Relaxed structures: Pb2ZrTiO6

In Pb2ZrTiO6, every Pb atom was replaced by Sr, Sn or Ba. Each began in the structure of Pb2ZrTiO6, and the atoms and the lattice relaxed within its symmetry.

Pb2ZrTiO6 (P4mm), relaxed in rSCAN (VASP):
{"group": "P4mm", "cell": {"a": 5.629, "c": 4.309}, "sites": [["O", "1a", 0, 0, 0.9702], ["O", "1b", 0.5, 0.5, 0.0119], ["O", "4d", 0.2582, 0.2582, 0.5146], ["Pb", "2c", 0, 0.5, 0.8657], ["Ti", "1b", 0.5, 0.5, 0.4191], ["Zr", "1a", 0, 0, 0.4283]]}

Sr2ZrTiO6 (P4mm), unstable to distortion according to a learned potential, relaxed in PBE (VASP):
{"group": "P4mm", "cell": {"a": 5.696, "c": 4.187}, "sites": [["O", "1a", 0, 0, 0.9673], ["O", "1b", 0.5, 0.5, 0.9919], ["O", "4d", 0.2581, 0.2581, 0.488], ["Sr", "2c", 0, 0.5, 0.9161], ["Ti", "1b", 0.5, 0.5, 0.4229], ["Zr", "1a", 0, 0, 0.4533]]}

Sr2ZrTiO6 (P4mm), unstable to distortion according to a learned potential, relaxed in rSCAN (VASP):
{"group": "P4mm", "cell": {"a": 5.66, "c": 4.12}, "sites": [["O", "1a", 0, 0, 0.9659], ["O", "1b", 0.5, 0.5, 0.9846], ["O", "4d", 0.2582, 0.2582, 0.4826], ["Sr", "2c", 0, 0.5, 0.9281], ["Ti", "1b", 0.5, 0.5, 0.4254], ["Zr", "1a", 0, 0, 0.4569]]}

Sn2ZrTiO6 (P4mm), unstable to distortion according to a learned potential, relaxed in PBE (VASP):
{"group": "P4mm", "cell": {"a": 5.576, "c": 4.611}, "sites": [["O", "1a", 0, 0, 0.9856], ["O", "1b", 0.5, 0.5, 0.0371], ["O", "4d", 0.2572, 0.2572, 0.5306], ["Sn", "2c", 0, 0.5, 0.8308], ["Ti", "1b", 0.5, 0.5, 0.4107], ["Zr", "1a", 0, 0, 0.4023]]}

Sn2ZrTiO6 (P4mm), unstable to distortion according to a learned potential, relaxed in rSCAN (VASP):
{"group": "P4mm", "cell": {"a": 5.546, "c": 4.438}, "sites": [["O", "1a", 0, 0, 0.9717], ["O", "1b", 0.5, 0.5, 0.0254], ["O", "4d", 0.2575, 0.2575, 0.5339], ["Sn", "2c", 0, 0.5, 0.8341], ["Ti", "1b", 0.5, 0.5, 0.4138], ["Zr", "1a", 0, 0, 0.4048]]}

Ba2ZrTiO6 (P4mm), relaxed in PBE (VASP):
{"group": "P4mm", "cell": {"a": 5.797, "c": 4.235}, "sites": [["Ba", "2c", 0, 0.5, 0.9474], ["O", "1a", 0, 0, 0.9652], ["O", "1b", 0.5, 0.5, 0.9937], ["O", "4d", 0.2578, 0.2578, 0.4717], ["Ti", "1b", 0.5, 0.5, 0.4201], ["Zr", "1a", 0, 0, 0.4589]]}

Ba2ZrTiO6 (P4mm), relaxed in rSCAN (VASP):
{"group": "P4mm", "cell": {"a": 5.762, "c": 4.189}, "sites": [["Ba", "2c", 0, 0.5, 0.9508], ["O", "1a", 0, 0, 0.9645], ["O", "1b", 0.5, 0.5, 0.9898], ["O", "4d", 0.258, 0.258, 0.4701], ["Ti", "1b", 0.5, 0.5, 0.423], ["Zr", "1a", 0, 0, 0.4603]]}

Ba2ZrTiO6 (P4mm), held on the lattice of Pb2ZrTiO6, relaxed in PBE (VASP):
{"group": "P4mm", "cell": {"a": 5.673, "c": 4.432}, "sites": [["Ba", "2c", 0, 0.5, 0.9293], ["O", "1a", 0, 0, 0.9745], ["O", "1b", 0.5, 0.5, 0.0075], ["O", "4d", 0.2582, 0.2582, 0.4817], ["Ti", "1b", 0.5, 0.5, 0.4125], ["Zr", "1a", 0, 0, 0.4399]]}

Ba2ZrTiO6 (P4mm), held on the lattice of Pb2ZrTiO6, relaxed in rSCAN (VASP):
{"group": "P4mm", "cell": {"a": 5.63, "c": 4.308}, "sites": [["Ba", "2c", 0, 0.5, 0.9433], ["O", "1a", 0, 0, 0.9668], ["O", "1b", 0.5, 0.5, 0.9963], ["O", "4d", 0.2584, 0.2584, 0.4753], ["Ti", "1b", 0.5, 0.5, 0.4162], ["Zr", "1a", 0, 0, 0.4524]]}
